CuFeNi4O8 (F-43m)

The starting structure is that of Fe5ZnO8 (F-43m), with the Fe on one of its sites replaced by Ni, and Zn replaced by Cu.

Method
VASP relaxed the atoms and the lattice in PBE+U, with PBE PAW potentials (O, Fe_pv, Ni_pv, Cu), a 520 eV cutoff, Gaussian smearing of 0.05 eV, U = 5.3 eV on Fe d, U = 6.2 eV on Ni d and 5×5×5 k-points along the computed cell's own vectors. r2SCAN was run once at that geometry, with no U, from the same starting spins. The spins are collinear and spin–orbit coupling is left out, so no moment has an orbital part. An atom's moment is the part within a sphere round it, so the atoms' moments needn't add up to the cell's. In a test, such moments on V to Ni lay typically 0.2 to 0.4 μB from measured ordered moments. In a test, a search of spin orders like the one below ended with antiparallel spins for three in four known antiferromagnets, and with parallel ones for seven in eight ferromagnets.

Computing times, on virtual CPUs of a shared server
Method | k-points | Work | Runs | Total CPU time
PBE+U (VASP) | 5×5×5 | 1 cell of 14 atoms, relaxed | 16 | 3.8 h
r2SCAN (VASP) | 5×5×5 | 1 cell of 14 atoms, fixed geometry | 1 | 12 min
A total includes any relaxation, mostly from another method's geometry, and further runs for band edges, spin states, other properties or references, whose cells and meshes can differ.

In a metal, r2SCAN tends to overstate moments. The PBE+U formation energy is against the pure elements, each relaxed by the same method but with no U on Fe or Ni. It includes the fitted corrections of Wang et al. (2021) that the Materials Project uses: −0.687 eV for each O, −2.256 eV for each Fe and −2.541 eV for each Ni. In a test on known compounds, such values lay typically 0.05 eV per atom from measured enthalpies, and over 0.18 in one case of ten. It doesn't show whether the crystal is stable against other compounds.

Structure
The crystal is cubic, F-43m (No. 216), with a = 8.323 Å. These and the sites are of the conventional cell, and the computed one has 14 atoms.

Element | Site | Position | Spin moment in PBE+U (μB) | Spin moment in r2SCAN (μB)
O | 16e | 0.1172, 0.1172, 0.1172 | 0.16 | 0.07
O | 16e | 0.1338, 0.1338, 0.6338 | 0.30 | 0.15
Fe | 4c | 1/4, 1/4, 1/4 | 4.18 | 3.89
Ni | 16e | 0.1247, 0.1247, 0.8753 | −1.53 | −1.15
Cu | 4b | 0, 0, 1/2 | 0.74 | 0.64

Results
Property | Method and value
Net spin moment of the 14-atom cell | PBE+U gives 1.00 μB, r2SCAN gives 1.00 μB
Formation energy | PBE+U gives −1.160 eV/atom
Volume | PBE+U gives 10.30 Å³ per atom

In PBE+U the state given has antiparallel spins that don't cancel, and no gap or one of under 0.1 eV. Its spins started with sizes of 5 μB on Fe, 1 μB on Ni and 1 μB on Cu. The crystal was first relaxed from a start with parallel spins, and two other patterns of signs were then tried at that geometry. The lower lay 32 meV per atom of Cu, Fe or Ni below the first state, so it was relaxed in its turn and is the one given. The first had antiparallel spins that don't cancel, with a net moment of 9.00 μB for this cell. An order that wasn't tried may lie lower. The relaxation kept the symmetry of the atoms and their starting spins. Any distortions of under 0.02 Å were then averaged out.